Relaxed structures: PdNi

In PdNi, every Pd atom was replaced by Cu, Ru or Pt. Each began in the structure of PdNi, and the atoms and the lattice relaxed within its symmetry.

CuNi (R-3m), relaxed in LDA (VASP):
{"group": "R-3m", "cell": {"a": 2.446, "c": 12.063}, "sites": [["Cu", "3a", 0, 0, 0], ["Ni", "3b", 0, 0, 0.5]]}

RuNi (R-3m), relaxed in LDA (VASP):
{"group": "R-3m", "cell": {"a": 2.571, "c": 12.349}, "sites": [["Ni", "3b", 0, 0, 0.5], ["Ru", "3a", 0, 0, 0]]}

PtNi (R-3m), spin-polarized, relaxed in LDA (VASP):
{"group": "R-3m", "cell": {"a": 2.666, "c": 12.425}, "sites": [["Ni", "3b", 0, 0, 0.5], ["Pt", "3a", 0, 0, 0]]}

CuNi (R-3m), held on the lattice of PdNi, spin-polarized, relaxed in LDA (VASP):
{"group": "R-3m", "cell": {"a": 2.63, "c": 12.387}, "sites": [["Cu", "3a", 0, 0, 0], ["Ni", "3b", 0, 0, 0.5]]}
